Relaxed structures: CuAlSTe

In CuAlSTe, one Al atom in 8 was replaced by Ge, Cd or Sn. All runs used one cell of 32 atoms, in which the atoms and the lattice relaxed.

CuAlSTe (I212121), relaxed in r2SCAN+D3(BJ):
{"group": "I2_12_12_1", "cell": {"a": 5.649, "b": 5.655, "c": 11.133}, "sites": [["Al", "4c", 0, 0.25, 0.8895], ["Cu", "4c", 0, 0.25, 0.3997], ["S", "4b", 0.25, 0.013, 0], ["Te", "4a", 0.237, 0.5, 0.25]]}

Ge substituting for Al in CuAlSTe (I212121), 1 in 8, relaxed in r2SCAN:
32
Lattice="5.7511 5.7422 0 -5.6764 5.6674 0 -0.0374 -5.7048 11.2098" pbc="T T T"
S -1.42 2.755 0.004
S 1.476 5.802 0.004
Cu 0.028 4.279 1.137
Ge -2.81 7.112 1.158
Al 2.904 7.15 1.237
Cu 0.065 9.983 1.151
Te -1.368 -0.002 2.827
Te 1.353 2.883 2.848
Te -1.297 5.674 2.848
Te 1.424 8.559 2.827
Al -2.829 4.24 4.386
Al 2.885 4.317 4.386
Cu 0.008 1.427 4.483
Cu 0.048 7.13 4.483
S 1.413 -0.091 5.61
S -1.413 2.906 5.636
S 4.319 2.981 5.61
S 1.469 5.651 5.636
Cu 2.866 1.445 6.668
Cu -2.848 1.407 6.775
Al 0.028 4.279 6.834
Al -0.009 -1.426 6.871
Te 4.181 0.033 8.355
Te 1.551 2.857 8.355
Te -1.48 0.01 8.454
Te -4.215 2.805 8.454
Al -0.077 -4.327 9.956
Cu -2.888 -1.448 10.05
Cu 2.869 -1.404 10.05
Al 0.059 1.475 9.956
S -4.419 -0.096 11.154
S -1.276 2.911 11.154

Ge substituting for Al in CuAlSTe (I212121), 1 in 8, relaxed in PBEsol:
32
Lattice="5.7111 5.6687 0 -5.6389 5.5968 0 -0.0361 -5.6327 11.1789" pbc="T T T"
S -1.405 2.757 0.002
S 1.459 5.692 0.002
Cu 0.027 4.225 1.102
Ge -2.792 7.023 1.164
Al 2.883 7.059 1.232
Cu 0.063 9.857 1.15
Te -1.333 0.002 2.819
Te 1.313 2.853 2.836
Te -1.259 5.596 2.836
Te 1.387 8.447 2.819
Al -2.807 4.186 4.371
Al 2.861 4.263 4.371
Cu 0.01 1.41 4.485
Cu 0.044 7.039 4.485
S 1.407 -0.052 5.592
S -1.406 2.83 5.623
S 4.286 2.904 5.592
S 1.46 5.619 5.623
Cu 2.847 1.426 6.638
Cu -2.828 1.39 6.74
Al -0.009 -1.408 6.848
Al 0.027 4.225 6.814
Te 4.13 0.031 8.337
Te 1.563 2.821 8.337
Te -1.497 0.007 8.428
Te -4.16 2.773 8.428
Al -0.067 -4.272 9.927
Al 0.049 1.456 9.927
Cu -2.858 -1.44 10.037
Cu 2.839 -1.376 10.037
S -4.368 -0.116 11.129
S -1.289 2.897 11.129

Ge substituting for Al in CuAlSTe (I212121), 1 in 8, relaxed in r2SCAN+D3(BJ):
32
Lattice="5.7228 5.7072 0 -5.6464 5.6308 0 -0.0382 -5.669 11.1433" pbc="T T T"
S -1.411 2.742 0.004
S 1.469 5.762 0.004
Cu 0.029 4.252 1.115
Ge -2.795 7.067 1.145
Al 2.89 7.105 1.229
Cu 0.067 9.921 1.153
Te -1.358 0.001 2.813
Te 1.344 2.866 2.827
Te -1.287 5.637 2.827
Te 1.415 8.503 2.813
Al -2.812 4.214 4.359
Al 2.87 4.29 4.359
Cu 0.012 1.42 4.461
Cu 0.045 7.083 4.461
S 1.406 -0.086 5.577
S -1.405 2.883 5.603
S 4.298 2.959 5.577
S 1.462 5.62 5.603
Cu 2.852 1.436 6.619
Cu -2.833 1.398 6.727
Al -0.01 -1.417 6.831
Al 0.029 4.252 6.792
Te 4.156 0.033 8.306
Te 1.548 2.839 8.306
Te -1.476 0.01 8.406
Te -4.19 2.786 8.406
Al -0.077 -4.302 9.897
Al 0.058 1.467 9.897
Cu -2.87 -1.443 9.997
Cu 2.851 -1.391 9.997
S -4.395 -0.1 11.091
S -1.27 2.897 11.091

Cd substituting for Al in CuAlSTe (I212121), 1 in 8, relaxed in r2SCAN:
32
Lattice="5.7168 5.7233 0 -5.6135 5.6199 0 -0.0516 -5.6716 11.4085" pbc="T T T"
S -1.396 2.742 0.014
S 1.474 5.766 0.014
Cd -2.768 7.064 1.147
Cu 0.09 9.925 1.148
Cu 0.039 4.254 1.234
Al 2.897 7.115 1.254
Te -1.347 -0.016 2.862
Te 1.425 8.523 2.862
Te 1.321 2.872 2.988
Te -1.243 5.635 2.988
Al -2.787 4.184 4.469
Al 2.865 4.324 4.469
Cu -0.032 1.415 4.579
Cu 0.109 7.093 4.579
S 1.391 -0.091 5.696
S 4.3 2.978 5.696
S -1.418 2.866 5.78
S 1.496 5.642 5.78
Cu 2.846 1.444 6.751
Al -0.013 -1.418 6.979
Cu -2.82 1.392 6.954
Al 0.039 4.254 6.953
Te 4.138 0.065 8.476
Te 1.553 2.823 8.476
Te -1.462 -0.016 8.612
Te -4.177 2.8 8.612
Al -0.088 -4.304 10.114
Al 0.062 1.468 10.114
Cu -2.863 -1.492 10.197
Cu 2.837 -1.344 10.197
S -4.382 -0.103 11.272
S -1.258 2.887 11.272

Cd substituting for Al in CuAlSTe (I212121), 1 in 8, relaxed in PBEsol:
32
Lattice="5.6758 5.6462 0 -5.5734 5.5443 0 -0.0512 -5.5953 11.3807" pbc="T T T"
S -1.378 2.74 0.017
S 1.455 5.653 0.017
Cu 0.09 9.792 1.131
Cu 0.038 4.196 1.189
Cd -2.748 6.969 1.165
Al 2.876 7.02 1.251
Te -1.31 -0.016 2.852
Te 1.386 8.409 2.852
Te 1.282 2.838 2.972
Te -1.205 5.555 2.972
Al -2.767 4.126 4.453
Al 2.844 4.267 4.453
Cu -0.035 1.395 4.58
Cu 0.112 6.998 4.58
S 1.383 -0.05 5.677
S 4.267 2.899 5.677
S -1.412 2.791 5.769
S 1.489 5.602 5.769
Cu 2.825 1.424 6.716
Cu -2.799 1.373 6.928
Al 0.038 4.196 6.937
Al -0.013 -1.399 6.959
Te 4.09 0.072 8.459
Te 1.561 2.777 8.459
Te -1.481 -0.025 8.593
Te -4.118 2.772 8.593
Al -0.075 -4.245 10.094
Al 0.049 1.447 10.094
Cu -2.837 -1.492 10.186
Cu 2.811 -1.306 10.186
S -4.324 -0.126 11.256
S -1.275 2.873 11.256

Cd substituting for Al in CuAlSTe (I212121), 1 in 8, relaxed in r2SCAN+D3(BJ):
32
Lattice="5.6837 5.6824 0 -5.5839 5.5826 0 -0.0499 -5.6325 11.3516" pbc="T T T"
S -1.387 2.728 0.016
S 1.462 5.72 0.016
Cd -2.755 7.016 1.142
Cu 0.087 9.857 1.146
Cu 0.037 4.224 1.213
Al 2.879 7.066 1.248
Te -1.337 -0.015 2.848
Te 1.412 8.463 2.848
Te 1.308 2.853 2.97
Te -1.233 5.596 2.97
Al -2.772 4.155 4.446
Al 2.847 4.293 4.446
Cu -0.032 1.404 4.562
Cu 0.107 7.045 4.562
S 1.383 -0.086 5.666
S 4.276 2.952 5.666
S -1.412 2.842 5.753
S 1.486 5.607 5.753
Cu 2.829 1.433 6.703
Al -0.012 -1.408 6.945
Cu -2.804 1.383 6.914
Al 0.037 4.224 6.92
Te 4.11 0.066 8.432
Te 1.549 2.8 8.432
Te -1.458 -0.017 8.571
Te -4.151 2.784 8.571
Al -0.087 -4.274 10.064
Al 0.062 1.457 10.064
Cu -2.843 -1.487 10.153
Cu 2.818 -1.33 10.153
S -4.355 -0.107 11.216
S -1.254 2.873 11.216

Sn substituting for Al in CuAlSTe (I212121), 1 in 8, relaxed in r2SCAN:
32
Lattice="5.7842 5.7608 0 -5.6995 5.6758 0 -0.0424 -5.7183 11.2773" pbc="T T T"
S -1.429 2.757 0.009
S 1.492 5.82 0.009
Cu 0.032 4.289 1.149
Sn -2.818 7.127 1.107
Al 2.924 7.169 1.248
Cu 0.074 10.007 1.205
Te -1.382 -0.002 2.85
Te 1.446 8.58 2.85
Te 1.317 2.934 2.956
Te -1.253 5.644 2.956
Al -2.842 4.226 4.44
Al 2.905 4.352 4.44
Cu -0.026 1.419 4.539
Cu 0.09 7.159 4.539
S 1.405 -0.105 5.641
S 4.358 3.007 5.641
S -1.436 2.897 5.71
S 1.499 5.68 5.71
Cu 2.882 1.451 6.655
Al -0.011 -1.43 6.919
Cu -2.86 1.408 6.867
Al 0.032 4.289 6.871
Te 4.181 0.048 8.356
Te 1.582 2.854 8.356
Te -1.472 0.006 8.526
Te -4.249 2.81 8.526
Al -0.126 -4.345 9.982
Al 0.105 1.485 9.982
Cu -2.898 -1.489 10.076
Cu 2.877 -1.37 10.076
S -4.531 -0.175 11.124
S -1.189 2.992 11.124

Sn substituting for Al in CuAlSTe (I212121), 1 in 8, relaxed in PBEsol:
32
Lattice="5.741 5.686 0 -5.6601 5.6053 0 -0.0405 -5.6457 11.2446" pbc="T T T"
S -1.411 2.76 0.008
S 1.472 5.709 0.008
Cu 0.03 4.234 1.11
Sn -2.8 7.037 1.117
Al 2.901 7.077 1.243
Cu 0.071 9.88 1.204
Te -1.347 0.004 2.842
Te 1.407 8.465 2.842
Te 1.272 2.907 2.943
Te -1.211 5.561 2.943
Al -2.82 4.172 4.423
Al 2.881 4.296 4.423
Cu -0.025 1.402 4.541
Cu 0.086 7.066 4.541
S 1.396 -0.064 5.62
S 4.324 2.928 5.62
S -1.43 2.822 5.696
S 1.491 5.646 5.696
Cu 2.86 1.432 6.617
Cu -2.84 1.391 6.834
Al 0.03 4.234 6.85
Al -0.01 -1.411 6.898
Te 4.128 0.048 8.335
Te 1.592 2.815 8.335
Te -1.491 0.002 8.501
Te -4.189 2.781 8.501
Al -0.113 -4.288 9.952
Al 0.093 1.466 9.952
Cu -2.869 -1.483 10.064
Cu 2.848 -1.339 10.064
S -4.477 -0.2 11.094
S -1.203 2.983 11.094

Sn substituting for Al in CuAlSTe (I212121), 1 in 8, relaxed in r2SCAN+D3(BJ):
32
Lattice="5.7548 5.7248 0 -5.6685 5.6383 0 -0.0432 -5.6816 11.2106" pbc="T T T"
S -1.419 2.745 0.011
S 1.484 5.778 0.011
Cu 0.032 4.261 1.131
Sn -2.802 7.08 1.085
Al 2.91 7.124 1.24
Cu 0.076 9.943 1.214
Te -1.373 0.002 2.838
Te 1.438 8.52 2.838
Te 1.31 2.912 2.932
Te -1.245 5.611 2.932
Al -2.824 4.2 4.411
Al 2.889 4.322 4.411
Cu -0.022 1.412 4.52
Cu 0.087 7.111 4.52
S 1.397 -0.101 5.607
S 4.337 2.985 5.607
S -1.428 2.876 5.677
S 1.492 5.647 5.677
Cu 2.867 1.442 6.598
Cu -2.845 1.399 6.818
Al 0.032 4.261 6.832
Al -0.011 -1.42 6.882
Te 4.153 0.05 8.305
Te 1.581 2.834 8.305
Te -1.469 0.008 8.479
Te -4.221 2.79 8.479
Al -0.127 -4.318 9.923
Al 0.106 1.477 9.923
Cu -2.881 -1.483 10.024
Cu 2.859 -1.357 10.024
S -4.511 -0.184 11.059
S -1.179 2.981 11.059
